Relaxed structures: BaPb3S4

In BaPb3S4, every Pb atom was replaced by Ca, Ge or Sn. Each began in the structure of BaPb3S4, and the atoms and the lattice relaxed within its symmetry.

BaPb3S4 (Cmmm), relaxed in PBEsol (GPAW):
{"group": "Cmmm", "cell": {"a": 8.51, "b": 12.017, "c": 4.255}, "sites": [["Ba", "2a", 0, 0, 0], ["Pb", "2b", 0, 0.5, 0], ["Pb", "4f", 0.25, 0.25, 0.5], ["S", "4h", 0.2406, 0.5, 0.5], ["S", "4i", 0, 0.2547, 0]]}

BaPb3S4 (Cmmm), relaxed in TPSS (VASP):
{"group": "Cmmm", "cell": {"a": 8.612, "b": 12.163, "c": 4.307}, "sites": [["Ba", "2a", 0, 0, 0], ["Pb", "2b", 0, 0.5, 0], ["Pb", "4f", 0.25, 0.25, 0.5], ["S", "4h", 0.2413, 0.5, 0.5], ["S", "4i", 0, 0.2543, 0]]}

BaPb3S4 (Cmmm), relaxed in AM05 (SIESTA):
{"group": "Cmmm", "cell": {"a": 8.578, "b": 12.122, "c": 4.294}, "sites": [["Ba", "2a", 0, 0, 0], ["Pb", "2b", 0, 0.5, 0], ["Pb", "4f", 0.25, 0.25, 0.5], ["S", "4h", 0.2418, 0.5, 0.5], ["S", "4i", 0, 0.2542, 0]]}

BaCa3S4 (Cmmm), relaxed in TPSS (VASP):
{"group": "Cmmm", "cell": {"a": 8.364, "b": 11.803, "c": 4.164}, "sites": [["Ba", "2a", 0, 0, 0], ["Ca", "2b", 0, 0.5, 0], ["Ca", "4f", 0.25, 0.25, 0.5], ["S", "4h", 0.2309, 0.5, 0.5], ["S", "4i", 0, 0.2591, 0]]}

BaGe3S4 (Cmmm), unstable to distortion according to a learned potential, relaxed in PBEsol (GPAW):
{"group": "Cmmm", "cell": {"a": 8.031, "b": 11.24, "c": 3.961}, "sites": [["Ba", "2a", 0, 0, 0], ["Ge", "2b", 0, 0.5, 0], ["Ge", "4f", 0.25, 0.25, 0.5], ["S", "4h", 0.2212, 0.5, 0.5], ["S", "4i", 0, 0.2645, 0]]}

BaGe3S4 (Cmmm), unstable to distortion according to a learned potential, relaxed in TPSS (VASP):
{"group": "Cmmm", "cell": {"a": 8.134, "b": 11.409, "c": 4.029}, "sites": [["Ba", "2a", 0, 0, 0], ["Ge", "2b", 0, 0.5, 0], ["Ge", "4f", 0.25, 0.25, 0.5], ["S", "4h", 0.2231, 0.5, 0.5], ["S", "4i", 0, 0.2635, 0]]}

BaSn3S4 (Cmmm), unstable to distortion according to a learned potential, relaxed in PBEsol (GPAW):
{"group": "Cmmm", "cell": {"a": 8.386, "b": 11.801, "c": 4.177}, "sites": [["Ba", "2a", 0, 0, 0], ["S", "4h", 0.2358, 0.5, 0.5], ["S", "4i", 0, 0.257, 0], ["Sn", "2b", 0, 0.5, 0], ["Sn", "4f", 0.25, 0.25, 0.5]]}

BaSn3S4 (Cmmm), unstable to distortion according to a learned potential, relaxed in TPSS (VASP):
{"group": "Cmmm", "cell": {"a": 8.49, "b": 11.97, "c": 4.237}, "sites": [["Ba", "2a", 0, 0, 0], ["S", "4h", 0.2369, 0.5, 0.5], ["S", "4i", 0, 0.2564, 0], ["Sn", "2b", 0, 0.5, 0], ["Sn", "4f", 0.25, 0.25, 0.5]]}

BaSn3S4 (Cmmm), unstable to distortion according to a learned potential, relaxed in AM05 (SIESTA):
{"group": "Cmmm", "cell": {"a": 8.445, "b": 11.916, "c": 4.22}, "sites": [["Ba", "2a", 0, 0, 0], ["S", "4h", 0.2372, 0.5, 0.5], ["S", "4i", 0, 0.2565, 0], ["Sn", "2b", 0, 0.5, 0], ["Sn", "4f", 0.25, 0.25, 0.5]]}

BaSn3S4 (Cmmm), held on the lattice of BaPb3S4, relaxed in r2SCAN (VASP):
{"group": "Cmmm", "cell": {"a": 8.613, "b": 12.167, "c": 4.309}, "sites": [["Ba", "2a", 0, 0, 0], ["S", "4h", 0.2371, 0.5, 0.5], ["S", "4i", 0, 0.2565, 0], ["Sn", "2b", 0, 0.5, 0], ["Sn", "4f", 0.25, 0.25, 0.5]]}

BaSn3S4 (Cmmm), held on the lattice of BaPb3S4, relaxed in PBEsol (GPAW):
{"group": "Cmmm", "cell": {"a": 8.51, "b": 12.018, "c": 4.255}, "sites": [["Ba", "2a", 0, 0, 0], ["S", "4h", 0.2364, 0.5, 0.5], ["S", "4i", 0, 0.2568, 0], ["Sn", "2b", 0, 0.5, 0], ["Sn", "4f", 0.25, 0.25, 0.5]]}

BaSn3S4 (Cmmm), held on the lattice of BaPb3S4, relaxed in TPSS (VASP):
{"group": "Cmmm", "cell": {"a": 8.611, "b": 12.162, "c": 4.307}, "sites": [["Ba", "2a", 0, 0, 0], ["S", "4h", 0.2374, 0.5, 0.5], ["S", "4i", 0, 0.2563, 0], ["Sn", "2b", 0, 0.5, 0], ["Sn", "4f", 0.25, 0.25, 0.5]]}
